Relaxed structures: PdS2

In a sheet of PdS2, every S atom was replaced by Se or Te. Each began in the structure of PdS2, and the atoms and the in-plane lattice relaxed within its symmetry.

A sheet of PdS2, relaxed in WC (GPAW):
6
Lattice="5.5147 0 0 0 5.4098 0 0 0 14.2527" pbc="T T F"
S 2.139 0.568 6.49
S 4.896 2.137 6.49
Pd 0 0 7.126
Pd 2.757 2.705 7.126
S 0.619 3.273 7.763
S 3.376 4.842 7.763

A sheet of PdSe2, relaxed in r2SCAN (VASP):
6
Lattice="5.8685 0 0 0 5.6816 0 0 0 14.3628" pbc="T T F"
Se 2.235 0.618 6.434
Se 5.17 2.223 6.434
Pd 0 0 7.181
Pd 2.934 2.841 7.181
Se 0.699 3.459 7.929
Se 3.633 5.064 7.929

A sheet of PdSe2, relaxed in PBEsol (VASP):
6
Lattice="5.8307 0 0 0 5.6489 0 0 0 14.3628" pbc="T T F"
Se 2.211 0.625 6.438
Se 5.127 2.199 6.438
Pd 0 0 7.181
Pd 2.915 2.824 7.181
Se 0.704 3.449 7.925
Se 3.619 5.024 7.925

A sheet of PdSe2, relaxed in WC (GPAW):
6
Lattice="5.8395 0 0 0 5.6571 0 0 0 14.3628" pbc="T T F"
Se 2.217 0.624 6.434
Se 5.137 2.205 6.434
Pd 0 0 7.181
Pd 2.92 2.829 7.181
Se 0.703 3.452 7.928
Se 3.623 5.034 7.928

A sheet of PdTe2, relaxed in r2SCAN (VASP):
6
Lattice="6.3999 0 0 0 6.081 0 0 0 14.4778" pbc="T T F"
Te 2.36 0.711 6.388
Te 5.56 2.33 6.388
Pd 0 0 7.239
Pd 3.2 3.041 7.239
Te 0.84 3.751 8.089
Te 4.04 5.37 8.089

A sheet of PdTe2, relaxed in PBEsol (VASP):
6
Lattice="6.3496 0 0 0 6.0392 0 0 0 14.4778" pbc="T T F"
Te 2.334 0.715 6.395
Te 5.509 2.304 6.395
Pd 0 0 7.239
Pd 3.175 3.02 7.239
Te 0.841 3.735 8.082
Te 4.015 5.324 8.082

A sheet of PdTe2, relaxed in WC (GPAW):
6
Lattice="6.3443 0 0 0 6.0358 0 0 0 14.4778" pbc="T T F"
Te 2.335 0.712 6.395
Te 5.507 2.305 6.395
Pd 0 0 7.239
Pd 3.172 3.018 7.239
Te 0.837 3.73 8.083
Te 4.009 5.323 8.083
